Relaxed structures: Sn7Se5Te2

Shear strain was applied to Sn7Se5Te2 between [0001] and [1-100]. The strain is the decrease of the right angle between them, in hundredths of a radian. Indices refer to the conventional cell of the ordered crystal (R-3m). On the cubic axes of the simpler crystal in which Se and Te aren't told apart, [0001] is of the type <111> and [1-100] is of the type <211>. Only the atoms relaxed in the strained cells.

Sn7Se5Te2 (R-3m), relaxed in PBEsol (VASP):
{"group": "R-3m", "cell": {"a": 4.277, "c": 73.183}, "sites": [["Se", "3b", 0, 0, 0.5], ["Se", "6c", 0, 0, 0.0747], ["Se", "6c", 0, 0, 0.2127], ["Sn", "3a", 0, 0, 0], ["Sn", "6c", 0, 0, 0.1437], ["Sn", "6c", 0, 0, 0.2813], ["Sn", "6c", 0, 0, 0.4311], ["Te", "6c", 0, 0, 0.3593]]}

Sn7Se5Te2 (R-3m), +1.12% shear strain between [0001] and [1-100], relaxed in r2SCAN (VASP):
{"group": "C2/m", "cell": {"a": 7.501, "b": 4.33, "c": 24.782, "beta": 95.15}, "sites": [["Se", "2d", 0, 0.5, 0.5], ["Se", "4i", 0.0742, 0, 0.224], ["Se", "4i", 0.2129, 0, 0.6382], ["Sn", "2a", 0, 0, 0], ["Sn", "4i", 0.0693, 0.5, 0.7068], ["Sn", "4i", 0.1436, 0, 0.431], ["Sn", "4i", 0.2176, 0.5, 0.1557], ["Te", "4i", 0.141, 0.5, 0.9222]]}

Sn7Se5Te2 (R-3m), +1.12% shear strain between [0001] and [1-100], relaxed in PBEsol (VASP):
{"group": "C2/m", "cell": {"a": 7.409, "b": 4.277, "c": 24.492, "beta": 95.14}, "sites": [["Se", "2d", 0, 0.5, 0.5], ["Se", "4i", 0.0743, 0, 0.2241], ["Se", "4i", 0.2129, 0, 0.6382], ["Sn", "2a", 0, 0, 0], ["Sn", "4i", 0.0691, 0.5, 0.7067], ["Sn", "4i", 0.1436, 0, 0.4311], ["Sn", "4i", 0.2181, 0.5, 0.1561], ["Te", "4i", 0.1409, 0.5, 0.922]]}

Sn7Se5Te2 (R-3m), +2.25% shear strain between [0001] and [1-100], relaxed in r2SCAN (VASP):
{"group": "C2/m", "cell": {"a": 7.501, "b": 4.33, "c": 24.755, "beta": 94.51}, "sites": [["Se", "2d", 0, 0.5, 0.5], ["Se", "4i", 0.0737, 0, 0.224], ["Se", "4i", 0.2132, 0, 0.6382], ["Sn", "2a", 0, 0, 0], ["Sn", "4i", 0.0699, 0.5, 0.7068], ["Sn", "4i", 0.1434, 0, 0.431], ["Sn", "4i", 0.2164, 0.5, 0.1557], ["Te", "4i", 0.1414, 0.5, 0.9222]]}

Sn7Se5Te2 (R-3m), +2.25% shear strain between [0001] and [1-100], relaxed in PBEsol (VASP):
{"group": "C2/m", "cell": {"a": 7.409, "b": 4.277, "c": 24.466, "beta": 94.5}, "sites": [["Se", "2d", 0, 0.5, 0.5], ["Se", "4i", 0.0737, 0, 0.2241], ["Se", "4i", 0.2133, 0, 0.6382], ["Sn", "2a", 0, 0, 0], ["Sn", "4i", 0.0695, 0.5, 0.7067], ["Sn", "4i", 0.1435, 0, 0.4311], ["Sn", "4i", 0.2172, 0.5, 0.1561], ["Te", "4i", 0.1413, 0.5, 0.922]]}

Sn7Se5Te2 (R-3m), +3.38% shear strain between [0001] and [1-100], relaxed in r2SCAN (VASP):
{"group": "C2/m", "cell": {"a": 7.502, "b": 4.33, "c": 24.729, "beta": 93.86}, "sites": [["Se", "2d", 0, 0.5, 0.5], ["Se", "4i", 0.0733, 0, 0.224], ["Se", "4i", 0.2134, 0, 0.6382], ["Sn", "2a", 0, 0, 0], ["Sn", "4i", 0.0703, 0.5, 0.7068], ["Sn", "4i", 0.1434, 0, 0.431], ["Sn", "4i", 0.2154, 0.5, 0.1557], ["Te", "4i", 0.1417, 0.5, 0.9222]]}

Sn7Se5Te2 (R-3m), +3.38% shear strain between [0001] and [1-100], relaxed in PBEsol (VASP):
{"group": "C2/m", "cell": {"a": 7.41, "b": 4.277, "c": 24.44, "beta": 93.86}, "sites": [["Se", "2d", 0, 0.5, 0.5], ["Se", "4i", 0.0732, 0, 0.2241], ["Se", "4i", 0.2136, 0, 0.6382], ["Sn", "2a", 0, 0, 0], ["Sn", "4i", 0.0699, 0.5, 0.7067], ["Sn", "4i", 0.1434, 0, 0.4311], ["Sn", "4i", 0.2163, 0.5, 0.1561], ["Te", "4i", 0.1416, 0.5, 0.922]]}
